Relaxed structures: TaS2

In TaS2, one Ta atom in 8 (site 1 of 2) was replaced by Cr, Fe or In. All runs used one cell of 24 atoms, in which the atoms and the lattice relaxed.

TaS2 (R3m), relaxed in r2SCAN+rVV10:
{"group": "R3m", "cell": {"a": 3.343, "c": 35.989}, "sites": [["S", "3a", 0, 0, 0.2909], ["S", "3a", 0, 0, 0.4576], ["S", "3a", 0, 0, 0.5435], ["S", "3a", 0, 0, 0.7092], ["Ta", "3a", 0, 0, 0], ["Ta", "3a", 0, 0, 0.834]]}

Cr substituting for Ta (site 1 of 2) in TaS2 (R3m), 1 in 8, spin-polarized, relaxed in r2SCAN+rVV10:
{"group": "R3m", "cell": {"a": 6.701, "c": 35.861}, "sites": [["Cr", "3a", 0, 0, 0.5001], ["S", "3a", 0, 0, 0.0419], ["S", "3a", 0, 0, 0.2091], ["S", "3a", 0, 0, 0.7911], ["S", "3a", 0, 0, 0.9567], ["S", "9b", 0.0061, 0.503, 0.2078], ["S", "9b", 0.1669, 0.3339, 0.2894], ["S", "9b", 0.1673, 0.3346, 0.3758], ["S", "9b", 0.1697, 0.3395, 0.1257], ["Ta", "3a", 0, 0, 0.6657], ["Ta", "9b", 0.1667, 0.3334, 0.8334], ["Ta", "9b", 0.1688, 0.3376, 0.9992]]}

Cr substituting for Ta (site 1 of 2) in TaS2 (R3m), 1 in 8, spin-polarized, relaxed in rVV10:
{"group": "R3m", "cell": {"a": 6.769, "c": 35.82}, "sites": [["Cr", "3a", 0, 0, 0.5001], ["S", "3a", 0, 0, 0.0423], ["S", "3a", 0, 0, 0.2098], ["S", "3a", 0, 0, 0.7903], ["S", "3a", 0, 0, 0.9565], ["S", "9b", 0.0069, 0.5034, 0.2083], ["S", "9b", 0.1675, 0.335, 0.2887], ["S", "9b", 0.1679, 0.3358, 0.3766], ["S", "9b", 0.1702, 0.3405, 0.1251], ["Ta", "3a", 0, 0, 0.6657], ["Ta", "9b", 0.1667, 0.3334, 0.8334], ["Ta", "9b", 0.1706, 0.3412, 0.9993]]}

Fe substituting for Ta (site 1 of 2) in TaS2 (R3m), 1 in 8, relaxed in r2SCAN+rVV10:
24
Lattice="-3.3409 -5.7678 -0.0006 3.3404 -5.7675 -0.0033 -0.0054 3.8521 11.9469" pbc="T T T"
Ta -1.623 -8.641 0.007
Fe 1.357 -8.641 0.006
Ta -3.22 -5.629 0.033
S -0.198 -1.963 1.294
S 1.679 -4.806 1.527
S -1.67 -4.686 1.467
S -0.06 -7.69 1.564
S 1.68 -6.724 4.415
S -0.002 -9.605 4.478
S -1.661 -6.74 4.471
S 0.028 -3.836 4.478
Ta 0.065 -7.653 6.01
Ta 1.683 -4.867 6.015
Ta -1.658 -4.806 6.009
Ta -0.042 -1.886 6.008
S 0.026 -3.834 7.538
S 1.679 -0.975 7.541
S 0.006 1.93 7.541
S -1.655 -0.96 7.604
S -0.067 -5.74 10.399
S -1.668 -2.856 10.436
S 1.665 -2.975 10.499
S -0.204 0.069 10.672
Ta 0.113 -2.033 11.931

Fe substituting for Ta (site 1 of 2) in TaS2 (R3m), 1 in 8, relaxed in rVV10:
24
Lattice="-3.3784 -5.8317 -0.0062 3.3768 -5.8308 -0.0082 -0.0038 3.9054 11.9611" pbc="T T T"
Ta -1.636 -8.736 0
Fe 1.341 -8.734 -0.001
Ta -3.255 -5.68 0.024
S -0.21 -1.983 1.302
S 1.692 -4.86 1.546
S -1.693 -4.73 1.486
S -0.075 -7.773 1.595
S 0.008 -9.708 4.446
S -1.672 -6.803 4.442
S 1.705 -6.792 4.405
S 0.032 -3.875 4.449
Ta 0.055 -7.746 6.009
Ta -1.669 -4.851 6.009
Ta 1.709 -4.893 6.017
Ta -0.019 -1.914 6.009
S 0.03 -3.873 7.567
S -1.666 -0.967 7.615
S 1.704 -0.977 7.572
S 0.016 1.951 7.578
S -0.079 -5.793 10.368
S -1.689 -2.873 10.422
S 1.681 -3.002 10.485
S -0.213 0.081 10.677
Ta 0.117 -2.057 11.947

In substituting for Ta (site 1 of 2) in TaS2 (R3m), 1 in 8, relaxed in r2SCAN+rVV10:
{"group": "R3m", "cell": {"a": 6.797, "c": 35.859}, "sites": [["In", "3a", 0, 0, 0.4994], ["S", "3a", 0, 0, 0.0409], ["S", "3a", 0, 0, 0.2086], ["S", "3a", 0, 0, 0.7918], ["S", "3a", 0, 0, 0.9579], ["S", "9b", 0.0159, 0.508, 0.7909], ["S", "9b", 0.1679, 0.3359, 0.2896], ["S", "9b", 0.1684, 0.3368, 0.3757], ["S", "9b", 0.1735, 0.347, 0.5424], ["Ta", "3a", 0, 0, 0.6657], ["Ta", "9b", 0.0002, 0.5001, 0.5002], ["Ta", "9b", 0.1722, 0.3445, 0.9993]]}

In substituting for Ta (site 1 of 2) in TaS2 (R3m), 1 in 8, relaxed in rVV10:
{"group": "R3m", "cell": {"a": 6.886, "c": 35.792}, "sites": [["In", "3a", 0, 0, 0.501], ["S", "3a", 0, 0, 0.0428], ["S", "3a", 0, 0, 0.2087], ["S", "3a", 0, 0, 0.7906], ["S", "3a", 0, 0, 0.9585], ["S", "9b", 0.0022, 0.5011, 0.0443], ["S", "9b", 0.0032, 0.5016, 0.9571], ["S", "9b", 0.0142, 0.5071, 0.7903], ["S", "9b", 0.1756, 0.3511, 0.543], ["Ta", "3a", 0, 0, 0.3343], ["Ta", "9b", 0.0103, 0.5051, 0.334], ["Ta", "9b", 0.1668, 0.3337, 0.833]]}
